Relaxed structures: YZr5N6

Films of YZr5N6 with (010) faces were cut to different thicknesses. Each has the bulk's composition, and bare surfaces. Indices refer to the conventional cell of the ordered crystal (C2/m). On the cubic axes of the simpler crystal in which Y and Zr aren't told apart, (010) is of the type {110}. The in-plane lattice was held at the bulk's, and all atoms relaxed.

YZr5N6 (C2/m), relaxed in PBEsol:
{"group": "C2/m", "cell": {"a": 5.629, "b": 9.735, "c": 5.628, "beta": 109.43}, "sites": [["N", "4i", 0.2438, 0.5, 0.2532], ["N", "8j", 0.2444, 0.33, 0.7431], ["Y", "2a", 0, 0, 0], ["Zr", "2d", 0, 0.5, 0.5], ["Zr", "4g", 0, 0.3333, 0], ["Zr", "4h", 0, 0.1659, 0.5]]}

The (010) surface of YZr5N6 (C2/m), 4.9 Å film, relaxed in r2SCAN:
12
Lattice="5.6714 0.0001 0 -1.8862 5.3486 0 0 0 16.3109" pbc="T T F"
N 3.743 1.282 6.566
N 0.042 4.066 6.566
Zr 0 0 6.656
Zr 1.893 2.674 6.656
Zr 2.836 0 8.155
N 0.988 1.308 8.155
Y -0.943 2.674 8.155
N 2.798 4.041 8.155
Zr 0 0 9.655
N 3.743 1.282 9.745
Zr 1.893 2.674 9.655
N 0.042 4.066 9.745

The (010) surface of YZr5N6 (C2/m), 4.9 Å film, relaxed in PBEsol:
12
Lattice="5.6285 0.0001 0 -1.872 5.3081 0 0 0 16.3109" pbc="T T F"
N 3.716 1.274 6.565
N 0.041 4.034 6.565
Zr 0 0 6.666
Zr 1.878 2.654 6.666
Zr 2.814 0 8.155
N 0.978 1.3 8.155
Y -0.936 2.654 8.155
N 2.779 4.008 8.155
Zr 0 0 9.645
Zr 1.878 2.654 9.645
N 3.716 1.274 9.746
N 0.041 4.034 9.746

The (010) surface of YZr5N6 (C2/m), 9.7 Å film, relaxed in r2SCAN:
24
Lattice="5.6713 0 0 -1.8862 5.3488 0 0 0 21.1786" pbc="T T F"
Zr 0 0 6.639
N 3.743 1.281 6.557
Zr 1.893 2.674 6.64
N 0.042 4.068 6.557
Zr 2.836 0 8.01
N 0.986 1.307 8.114
Y -0.943 2.674 8.069
N 2.799 4.042 8.114
Zr 0 0 9.741
Zr 1.893 2.674 9.748
N 3.761 1.309 9.825
N 0.024 4.039 9.825
Zr 2.836 0 11.43
N 0.967 1.365 11.354
Zr -0.943 2.674 11.438
N 2.818 3.984 11.354
Y 0 0 13.11
N 3.742 1.367 13.065
N 0.043 3.981 13.065
Zr 1.893 2.674 13.169
Zr 2.836 0 14.539
Zr -0.943 2.674 14.54
N 0.985 1.394 14.622
N 2.8 3.955 14.622

The (010) surface of YZr5N6 (C2/m), 9.7 Å film, relaxed in PBEsol:
24
Lattice="5.6283 0 0 -1.872 5.3083 0 0 0 21.1786" pbc="T T F"
N 3.716 1.273 6.575
N 0.04 4.036 6.575
Zr 0 0 6.673
Zr 1.878 2.654 6.673
Zr 2.814 0 8.049
N 0.976 1.298 8.126
Y -0.936 2.654 8.097
N 2.78 4.01 8.126
Zr 0 0 9.754
N 3.731 1.299 9.827
Zr 1.878 2.654 9.755
N 0.025 4.009 9.827
Zr 2.814 0 11.423
N 0.961 1.355 11.352
Zr -0.936 2.654 11.424
N 2.795 3.953 11.352
Y 0 0 13.082
N 3.716 1.356 13.053
Zr 1.878 2.654 13.13
N 0.04 3.952 13.053
Zr 2.814 0 14.506
Zr -0.936 2.654 14.506
N 0.976 1.381 14.604
N 2.78 3.927 14.604

The (010) surface of YZr5N6 (C2/m), 14.6 Å film, relaxed in r2SCAN:
36
Lattice="5.6713 0 0 -1.8862 5.3488 0 0 0 26.0463" pbc="T T F"
N 3.745 1.28 6.547
N 0.04 4.069 6.547
Zr 0 0 6.631
Zr 1.893 2.674 6.63
Zr 2.836 0 7.998
N 0.987 1.308 8.079
Y -0.943 2.674 8.056
N 2.798 4.041 8.079
Zr 0 0 9.736
Zr 1.893 2.674 9.732
N 3.754 1.312 9.807
N 0.031 4.037 9.807
Zr 2.836 0 11.405
N 0.973 1.372 11.357
Zr -0.943 2.674 11.408
N 2.812 3.977 11.357
Y 0 0 13.023
N 3.757 1.363 13.023
Zr 1.893 2.674 13.023
N 0.028 3.985 13.023
Zr 2.836 0 14.642
Zr -0.943 2.674 14.638
N 0.973 1.372 14.689
N 2.812 3.977 14.689
N 3.754 1.312 16.239
N 0.031 4.037 16.239
Zr 0 0 16.31
Zr 1.893 2.674 16.315
Zr 2.836 0 18.048
N 0.987 1.308 17.967
Y -0.943 2.674 17.99
N 2.798 4.041 17.967
Zr 0 0 19.415
Zr 1.893 2.674 19.416
N 3.745 1.28 19.5
N 0.04 4.069 19.5

The (010) surface of YZr5N6 (C2/m), 14.6 Å film, relaxed in PBEsol:
36
Lattice="5.6283 0 0 -1.872 5.3083 0 0 0 26.0463" pbc="T T F"
N 3.718 1.272 6.582
N 0.039 4.037 6.582
Zr 0 0 6.683
Zr 1.878 2.654 6.682
Zr 2.814 0 8.052
N 0.977 1.299 8.114
Y -0.936 2.654 8.101
N 2.78 4.009 8.114
Zr 0 0 9.766
N 3.727 1.301 9.828
Zr 1.878 2.654 9.759
N 0.029 4.007 9.828
Zr 2.814 0 11.42
N 0.965 1.36 11.369
Zr -0.936 2.654 11.419
N 2.791 3.948 11.369
Y 0 0 13.023
N 3.727 1.355 13.023
Zr 1.878 2.654 13.023
N 0.029 3.953 13.023
Zr 2.814 0 14.626
Zr -0.936 2.654 14.627
N 0.965 1.36 14.677
N 2.791 3.948 14.677
N 3.727 1.301 16.218
N 0.029 4.007 16.218
Zr 0 0 16.28
Zr 1.878 2.654 16.287
N 0.977 1.299 17.932
Y -0.936 2.654 17.946
N 2.78 4.009 17.932
Zr 2.814 0 17.994
Zr 0 0 19.363
Zr 1.878 2.654 19.364
N 3.718 1.272 19.464
N 0.039 4.037 19.464
